Relaxed structures: CuInS2

A uniaxial stress strained CuInS2 along [110]. Positive strain is tensile. The atoms and the rest of the lattice relaxed, so that the only stress is the imposed one.

CuInS2 (P-4m2), relaxed in HSE06 (VASP):
{"group": "P-4m2", "cell": {"a": 3.944, "c": 5.517}, "sites": [["Cu", "1a", 0, 0, 0], ["In", "1c", 0.5, 0.5, 0.5], ["S", "2g", 0, 0.5, 0.2284]]}

CuInS2 (P-4m2), relaxed in WC (GPAW):
{"group": "P-4m2", "cell": {"a": 3.909, "c": 5.456}, "sites": [["Cu", "1a", 0, 0, 0], ["In", "1c", 0.5, 0.5, 0.5], ["S", "2g", 0, 0.5, 0.2192]]}

CuInS2 (P-4m2), relaxed in MS2 (GPAW):
{"group": "P-4m2", "cell": {"a": 3.935, "c": 5.489}, "sites": [["Cu", "1a", 0, 0, 0], ["In", "1c", 0.5, 0.5, 0.5], ["S", "2g", 0, 0.5, 0.2231]]}

CuInS2 (P-4m2), relaxed in rMS-RPBEl (VASP):
{"group": "P-4m2", "cell": {"a": 3.957, "c": 5.544}, "sites": [["Cu", "1a", 0, 0, 0], ["In", "1c", 0.5, 0.5, 0.5], ["S", "2g", 0, 0.5, 0.222]]}

CuInS2 (P-4m2), -1% uniaxial strain along [110], relaxed in HSE06 (VASP):
{"group": "C222", "cell": {"a": 5.522, "b": 5.601, "c": 5.535}, "sites": [["Cu", "2a", 0, 0, 0], ["In", "2c", 0, 0.5, 0.5], ["S", "4k", 0.25, 0.25, 0.2285]]}

CuInS2 (P-4m2), -1% uniaxial strain along [110], relaxed in PBEsol (VASP):
{"group": "C222", "cell": {"a": 5.469, "b": 5.549, "c": 5.471}, "sites": [["Cu", "2a", 0, 0, 0], ["In", "2c", 0, 0.5, 0.5], ["S", "4k", 0.25, 0.25, 0.2184]]}

CuInS2 (P-4m2), -1% uniaxial strain along [110], relaxed in r2SCAN (VASP):
{"group": "C222", "cell": {"a": 5.505, "b": 5.586, "c": 5.508}, "sites": [["Cu", "2a", 0, 0, 0], ["In", "2c", 0, 0.5, 0.5], ["S", "4k", 0.25, 0.25, 0.2224]]}

CuInS2 (P-4m2), -1% uniaxial strain along [110], relaxed in MS2 (GPAW):
{"group": "C222", "cell": {"a": 5.51, "b": 5.591, "c": 5.509}, "sites": [["Cu", "2a", 0, 0, 0], ["In", "2c", 0, 0.5, 0.5], ["S", "4k", 0.25, 0.25, 0.2233]]}

CuInS2 (P-4m2), -1% uniaxial strain along [110], relaxed in rMS-RPBEl (VASP):
{"group": "C222", "cell": {"a": 5.54, "b": 5.63, "c": 5.556}, "sites": [["Cu", "2a", 0, 0, 0], ["In", "2c", 0, 0.5, 0.5], ["S", "4k", 0.25, 0.25, 0.2221]]}

CuInS2 (P-4m2), -0.5% uniaxial strain along [110], relaxed in HSE06 (VASP):
{"group": "C222", "cell": {"a": 5.55, "b": 5.589, "c": 5.525}, "sites": [["Cu", "2a", 0, 0, 0], ["In", "2c", 0, 0.5, 0.5], ["S", "4k", 0.25, 0.25, 0.2285]]}

CuInS2 (P-4m2), -0.5% uniaxial strain along [110], relaxed in PBEsol (VASP):
{"group": "C222", "cell": {"a": 5.497, "b": 5.537, "c": 5.46}, "sites": [["Cu", "2a", 0, 0, 0], ["In", "2c", 0, 0.5, 0.5], ["S", "4k", 0.25, 0.25, 0.2183]]}

CuInS2 (P-4m2), -0.5% uniaxial strain along [110], relaxed in r2SCAN (VASP):
{"group": "C222", "cell": {"a": 5.533, "b": 5.573, "c": 5.498}, "sites": [["Cu", "2a", 0, 0, 0], ["In", "2c", 0, 0.5, 0.5], ["S", "4k", 0.25, 0.25, 0.2223]]}

CuInS2 (P-4m2), -0.5% uniaxial strain along [110], relaxed in MS2 (GPAW):
{"group": "C222", "cell": {"a": 5.538, "b": 5.578, "c": 5.499}, "sites": [["Cu", "2a", 0, 0, 0], ["In", "2c", 0, 0.5, 0.5], ["S", "4k", 0.25, 0.25, 0.2232]]}

CuInS2 (P-4m2), -0.5% uniaxial strain along [110], relaxed in rMS-RPBEl (VASP):
{"group": "C222", "cell": {"a": 5.568, "b": 5.612, "c": 5.552}, "sites": [["Cu", "2a", 0, 0, 0], ["In", "2c", 0, 0.5, 0.5], ["S", "4k", 0.25, 0.25, 0.2221]]}

CuInS2 (P-4m2), +0.5% uniaxial strain along [110], relaxed in HSE06 (VASP):
{"group": "C222", "cell": {"a": 5.563, "b": 5.605, "c": 5.504}, "sites": [["Cu", "2a", 0, 0, 0], ["In", "2c", 0, 0.5, 0.5], ["S", "4k", 0.25, 0.25, 0.7718]]}

CuInS2 (P-4m2), +0.5% uniaxial strain along [110], relaxed in PBEsol (VASP):
{"group": "C222", "cell": {"a": 5.512, "b": 5.552, "c": 5.44}, "sites": [["Cu", "2a", 0, 0, 0], ["In", "2c", 0, 0.5, 0.5], ["S", "4k", 0.25, 0.25, 0.7819]]}

CuInS2 (P-4m2), +0.5% uniaxial strain along [110], relaxed in r2SCAN (VASP):
{"group": "C222", "cell": {"a": 5.548, "b": 5.588, "c": 5.478}, "sites": [["Cu", "2a", 0, 0, 0], ["In", "2c", 0, 0.5, 0.5], ["S", "4k", 0.25, 0.25, 0.7778]]}

CuInS2 (P-4m2), +0.5% uniaxial strain along [110], relaxed in MS2 (GPAW):
{"group": "C222", "cell": {"a": 5.553, "b": 5.593, "c": 5.479}, "sites": [["Cu", "2a", 0, 0, 0], ["In", "2c", 0, 0.5, 0.5], ["S", "4k", 0.25, 0.25, 0.777]]}

CuInS2 (P-4m2), +0.5% uniaxial strain along [110], relaxed in rMS-RPBEl (VASP):
{"group": "C222", "cell": {"a": 5.585, "b": 5.624, "c": 5.533}, "sites": [["Cu", "2a", 0, 0, 0], ["In", "2c", 0, 0.5, 0.5], ["S", "4k", 0.25, 0.25, 0.7781]]}

CuInS2 (P-4m2), +1% uniaxial strain along [110], relaxed in HSE06 (VASP):
{"group": "C222", "cell": {"a": 5.55, "b": 5.633, "c": 5.495}, "sites": [["Cu", "2a", 0, 0, 0], ["In", "2c", 0, 0.5, 0.5], ["S", "4k", 0.25, 0.25, 0.7718]]}

CuInS2 (P-4m2), +1% uniaxial strain along [110], relaxed in PBEsol (VASP):
{"group": "C222", "cell": {"a": 5.499, "b": 5.58, "c": 5.431}, "sites": [["Cu", "2a", 0, 0, 0], ["In", "2c", 0, 0.5, 0.5], ["S", "4k", 0.25, 0.25, 0.782]]}

CuInS2 (P-4m2), +1% uniaxial strain along [110], relaxed in r2SCAN (VASP):
{"group": "C222", "cell": {"a": 5.535, "b": 5.616, "c": 5.469}, "sites": [["Cu", "2a", 0, 0, 0], ["In", "2c", 0, 0.5, 0.5], ["S", "4k", 0.25, 0.25, 0.7779]]}

CuInS2 (P-4m2), +1% uniaxial strain along [110], relaxed in WC (GPAW):
{"group": "C222", "cell": {"a": 5.503, "b": 5.584, "c": 5.436}, "sites": [["Cu", "2a", 0, 0, 0], ["In", "2c", 0, 0.5, 0.5], ["S", "4k", 0.25, 0.25, 0.781]]}

CuInS2 (P-4m2), +1% uniaxial strain along [110], relaxed in MS2 (GPAW):
{"group": "C222", "cell": {"a": 5.54, "b": 5.621, "c": 5.469}, "sites": [["Cu", "2a", 0, 0, 0], ["In", "2c", 0, 0.5, 0.5], ["S", "4k", 0.25, 0.25, 0.777]]}

CuInS2 (P-4m2), +1% uniaxial strain along [110], relaxed in rMS-RPBEl (VASP):
{"group": "C222", "cell": {"a": 5.573, "b": 5.652, "c": 5.522}, "sites": [["Cu", "2a", 0, 0, 0], ["In", "2c", 0, 0.5, 0.5], ["S", "4k", 0.25, 0.25, 0.7782]]}

CuInS2 (P-4m2), +1% uniaxial strain along [110], other dimensions held, relaxed in HSE06 (VASP):
{"group": "C222", "cell": {"a": 5.578, "b": 5.633, "c": 5.516}, "sites": [["Cu", "2a", 0, 0, 0], ["In", "2c", 0, 0.5, 0.5], ["S", "4k", 0.25, 0.25, 0.7713]]}

CuInS2 (P-4m2), +1% uniaxial strain along [110], other dimensions held, relaxed in PBEsol (VASP):
{"group": "C222", "cell": {"a": 5.524, "b": 5.58, "c": 5.45}, "sites": [["Cu", "2a", 0, 0, 0], ["In", "2c", 0, 0.5, 0.5], ["S", "4k", 0.25, 0.25, 0.7817]]}

CuInS2 (P-4m2), +1% uniaxial strain along [110], other dimensions held, relaxed in r2SCAN (VASP):
{"group": "C222", "cell": {"a": 5.561, "b": 5.616, "c": 5.488}, "sites": [["Cu", "2a", 0, 0, 0], ["In", "2c", 0, 0.5, 0.5], ["S", "4k", 0.25, 0.25, 0.7775]]}

CuInS2 (P-4m2), +1% uniaxial strain along [110], other dimensions held, relaxed in MS2 (GPAW):
{"group": "C222", "cell": {"a": 5.565, "b": 5.621, "c": 5.489}, "sites": [["Cu", "2a", 0, 0, 0], ["In", "2c", 0, 0.5, 0.5], ["S", "4k", 0.25, 0.25, 0.7766]]}

CuInS2 (P-4m2), +1% uniaxial strain along [110], other dimensions held, relaxed in rMS-RPBEl (VASP):
{"group": "C222", "cell": {"a": 5.596, "b": 5.652, "c": 5.544}, "sites": [["Cu", "2a", 0, 0, 0], ["In", "2c", 0, 0.5, 0.5], ["S", "4k", 0.25, 0.25, 0.7777]]}
